PbMgSe2 (Cm)

This crystal was built from PbZnSe2 (Cm; itself made from InSe by substitution) by replacing Zn by Mg.

How was it computed?
The geometry is from r2SCAN+rVV10 (VASP, 450 eV cutoff) under symmetry constraints. Single-point runs followed with the hybrid HSE06@PBE (GPAW) and mBJ (VASP). Values from rev-vdW-DF2 (VASP) follow a separate relaxation.

Computing times, on virtual CPUs of a shared Intel Xeon server
Method | k-points | One run
r2SCAN+rVV10 (VASP) | 7×7×6 | not given
rev-vdW-DF2 (VASP) | 7×7×6 | not given
mBJ (VASP) | 7×7×6 | not given
HSE06@PBE (GPAW) | 4×4×4 | 1.9 min on 2 CPUs
One run is the wall time to compute the 4-atom cell from scratch, at fixed geometry with those k-points, plus any analysis of its bands, orbitals and charges, which differs between methods.

A machine-learned potential finds that this structure, once disturbed, distorts and gains at least 88 meV per atom. Spin-orbit coupling is left out of the properties listed below, though the crystal holds Pb. A review of the runs doubts the band gap, harmonic-mean electron mass and harmonic-mean hole mass from LDA (CP2K), as this method may have relaxed the cell to another structure than the given one.

What does the calculation predict?
Band gap (eV): r2SCAN+rVV10 gives 0.92, HSE06@PBE gives 1.03, rev-vdW-DF2 gives 0.62, mBJ gives 1.18
Formation energy (eV/atom): r2SCAN+rVV10 gives −0.855, rev-vdW-DF2 gives −0.735
Volume per atom (Å³): r2SCAN+rVV10 gives 26.93, rev-vdW-DF2 gives 26.90
Harmonic-mean electron mass (m_e): r2SCAN+rVV10 gives 0.157, rev-vdW-DF2 gives 0.141, mBJ gives 0.184
Harmonic-mean hole mass (m_e): r2SCAN+rVV10 gives 0.18, rev-vdW-DF2 gives 0.18, mBJ gives 0.20

In r2SCAN+rVV10 the gap is indirect; the valence edge is mainly Se p and Pb s; the conduction edge is mainly Pb p. Local-orbital LDA in the program CP2K disagrees on the band gap, giving 0.22 eV.

Where are the atoms?
The crystal is monoclinic (Cm). Its primitive cell in POSCAR format:
PbMgSe2
1.0
6.0196 -2.0433 1.2314
6.0196 2.0433 1.2314
-0.8676 0 4.2013
Mg Se Pb
1 2 1
Direct
0.8483 0.8483 0.8282
0.6463 0.6463 0.7232
0.3725 0.3725 0.2156
0.1329 0.1329 0.2331

Mg has 5 Se at 2.52 to 3.34 Å; Pb has 5 Se at 2.94 to 3.00 Å.